Crystal record: SrNiTeO6 (P312)

The starting structure is a calculated one from the Alexandria database (agm005078005).

We optimised the atoms and lattice with plane-wave HSE06 in our DFT code, keeping the symmetry. We then ran LDA+U+SOC (VASP; U = 6.4 eV on Ni d) and PBEsol+U (VASP; U = 6.2 eV on Ni d) on the result. For comparison we relaxed it with r2SCAN (our DFT code).

Computing times, on virtual CPUs of a shared AMD EPYC server
Method | k-points | One run
HSE06 (our DFT code) | 6×6×5 | 73 s on 2 CPUs
HSE06 (VASP) | 3×3×3 | not given
r2SCAN (our DFT code) | 6×6×5 | 45 s on 1 CPU
LDA+U+SOC (VASP) | 6×6×5 | not given
PBEsol+U (VASP) | 6×6×5 | not given
SCAN+rVV10 (VASP) | 6×6×5 | not given
r2SCAN+rVV10 (our DFT code) | 6×6×5 | 21 s on 1 CPU
HISS (our DFT code) | 3×3×3 | 41 s on 1 CPU
PBEsol+DMFT (w2dynamics) | 8×8×6 | not given
One run is the wall time to compute the 9-atom cell from scratch, at fixed geometry with those k-points, plus any analysis of its bands, orbitals and charges, which differs between methods. Semilocal runs correct the energies, forces and stresses of HSE06 (VASP) for a coarse k-mesh, and a single run's time leaves them out. DMFT's k-points and times are for primitive cells, which can have fewer atoms, and one run covers its bands and all the iterations of its loop.

The properties listed below are for a state with no moment on Ni.

data_SrNiTeO6
_symmetry_space_group_name_H-M 'P312'
_symmetry_Int_Tables_number 149
_cell_length_a 4.995
_cell_length_b 4.995
_cell_length_c 5.46
_cell_angle_alpha 90
_cell_angle_beta 90
_cell_angle_gamma 120
loop_
_atom_site_label
_atom_site_fract_x
_atom_site_fract_y
_atom_site_fract_z
O1 0.3819 0.0085 0.3065
Ni1 0.6667 0.3333 0.5
Sr1 0 0 0
Te1 0.3333 0.6667 0.5

Sr has 6 O at 2.52 Å; Ni has 6 O at 1.86 Å; Te has 6 O at 1.92 Å.

At 0 K, PBEsol in our DFT code finds no imaginary vibration at the zone centre.

Band gap (eV): HSE06 gives 3.30, r2SCAN gives 1.70, LDA+U+SOC gives 1.65, PBEsol+U gives 1.70
Formation energy (eV/atom): HSE06 gives −1.490, r2SCAN gives −1.653
Volume per atom (Å³): HSE06 gives 13.11, r2SCAN gives 13.19
Harmonic-mean electron mass (m_e): r2SCAN gives 2.274, LDA+U+SOC gives 2.135, PBEsol+U gives 2.116
Harmonic-mean hole mass (m_e): r2SCAN gives 3.23
Long-wavelength refractive index: PBEsol+U gives 2.29

In HSE06 the gap is nearly direct. Dynamical mean-field theory (PBEsol+DMFT in w2dynamics; U = 8.9 eV and J = 0.93 eV on Ni d; a static U of 8 eV on O p and 2 eV on Te p) describes the paramagnet at 600 K. Such results depend on U and J, and a gap is typically 0.6 eV off. The paramagnet is an insulator, whose states are 50% Ni d just below the gap and 45% just above. It has a gap of about 1.7 eV and no large unscreened d moment.